Relaxed structures: GaAlO3

A uniaxial stress strained GaAlO3 along [1-100]. Positive strain is tensile. The atoms and the rest of the lattice relaxed, so that the only stress is the imposed one.

GaAlO3 (R3c), -1% uniaxial strain along [1-100], relaxed in PBEsol:
{"group": "Cc", "cell": {"a": 8.381, "b": 4.904, "c": 5.225, "beta": 122.44}, "sites": [["Al", "4a", 0.0997, 0.2499, 0.051], ["Ga", "4a", 0.3923, 0.251, 0.925], ["O", "4a", 0.012, 0.4463, 0.2582], ["O", "4a", 0.1499, 0.0844, 0.7573], ["O", "4a", 0.346, 0.3879, 0.2585]]}

GaAlO3 (R3c), -0.5% uniaxial strain along [1-100], relaxed in PBEsol:
{"group": "Cc", "cell": {"a": 8.423, "b": 4.896, "c": 5.226, "beta": 122.56}, "sites": [["Al", "4a", 0.1001, 0.2499, 0.0513], ["Ga", "4a", 0.3919, 0.2505, 0.9246], ["O", "4a", 0.0119, 0.4462, 0.2581], ["O", "4a", 0.15, 0.0843, 0.7577], ["O", "4a", 0.3461, 0.388, 0.2583]]}

GaAlO3 (R3c), +0.5% uniaxial strain along [1-100], relaxed in PBEsol:
{"group": "Cc", "cell": {"a": 8.508, "b": 4.879, "c": 5.228, "beta": 122.79}, "sites": [["Al", "4a", 0.1009, 0.25, 0.0517], ["Ga", "4a", 0.391, 0.2495, 0.924], ["O", "4a", 0.0118, 0.4461, 0.258], ["O", "4a", 0.1501, 0.0842, 0.7585], ["O", "4a", 0.3462, 0.3883, 0.2578]]}

GaAlO3 (R3c), +1% uniaxial strain along [1-100], relaxed in PBEsol:
{"group": "Cc", "cell": {"a": 8.55, "b": 4.871, "c": 5.23, "beta": 122.89}, "sites": [["Al", "4a", 0.1012, 0.2501, 0.052], ["Ga", "4a", 0.3905, 0.249, 0.9236], ["O", "4a", 0.0118, 0.4461, 0.258], ["O", "4a", 0.1502, 0.0841, 0.7589], ["O", "4a", 0.3463, 0.3884, 0.2576]]}

GaAlO3 (R3c), +1% uniaxial strain along [1-100], other dimensions held, relaxed in PBEsol:
{"group": "Cc", "cell": {"a": 8.55, "b": 4.888, "c": 5.242, "beta": 122.93}, "sites": [["Al", "4a", 0.1011, 0.2501, 0.052], ["Ga", "4a", 0.3908, 0.2492, 0.9238], ["O", "4a", 0.0117, 0.4462, 0.2579], ["O", "4a", 0.1501, 0.0843, 0.7586], ["O", "4a", 0.3463, 0.3885, 0.2577]]}
